Computed properties of CoAu4Cu3 (P3m1)

CoAu4Cu3 was derived from CoAg4Cu3 (P3m1; itself made from Ag by substitution) by replacing Ag by Au.

PBEsol: plane-wave DFT (VASP), gave the structure
PET-OMat-S: machine-learned potential, relaxed for itself
mTASK: meta-GGA DFT (VASP), at the PBEsol geometry

Computing times, on virtual CPUs of a shared Intel Xeon server
Method | k-points | One run
PBEsol (VASP) | 15×15×2 | not given
mTASK (VASP) | 15×15×2 | not given
PET-OMat-S | n/a | under 1 s on 1 CPU
PBEsol+DMFT (w2dynamics) | 16×16×2 | 5.6 min on 16 CPUs
One run is the wall time to compute the 8-atom cell from scratch, at fixed geometry with those k-points, plus any analysis of its bands, orbitals and charges, which differs between methods. DMFT's k-points and times are for primitive cells, which can have fewer atoms, and one run covers its bands and all the iterations of its loop.

mTASK is a more strongly nonlocal form of the meta-GGA TASK, made for the gaps of low-dimensional materials. The density of states is a broadened average over interpolated bands, and can be 20% or more from the value at the Fermi level itself. The spins were started parallel, and another order may lie lower.

Formation energy (eV/atom): PBEsol gives 0.116, PET-OMat-S gives 0.103
Spin moment per atom (μB): PBEsol gives 0.21, mTASK gives 0.25
Volume per atom (Å³): PBEsol gives 14.42, PET-OMat-S gives 15.13
Bulk modulus (GPa): PET-OMat-S gives 138
Density of states at E_F (states/eV per atom): PBEsol gives 0.56, mTASK gives 0.37

It has no band gap in PBEsol. Dynamical mean-field theory (PBEsol+DMFT in w2dynamics; U = 7.3 eV and J = 0.88 eV on Co d) describes the paramagnet at 600 K. Such results depend on U and J. The paramagnet is a bad metal, in which d electrons of Co scatter too strongly to form quasiparticles, so it has no mass enhancement. It has unscreened d moments of up to 1.7 μB.

At 0 K, PET-OMat-S finds it unstable, with imaginary vibration in a supercell of 32 atoms (down to 55i cm⁻¹). In PBEsol it is unstable against its elements.

data_CoAu4Cu3
_symmetry_space_group_name_H-M 'P3m1'
_symmetry_Int_Tables_number 156
_cell_length_a 2.775
_cell_length_b 2.775
_cell_length_c 17.305
_cell_angle_alpha 90
_cell_angle_beta 90
_cell_angle_gamma 120
loop_
_atom_site_label
_atom_site_fract_x
_atom_site_fract_y
_atom_site_fract_z
Co1 0 0 0.7585
Cu1 0 0 0.0073
Cu2 0.3333 0.6667 0.1167
Cu3 0.6667 0.3333 0.3669
Au1 0 0 0.2424
Au2 0 0 0.4905
Au3 0.3333 0.6667 0.6358
Au4 0.6667 0.3333 0.8819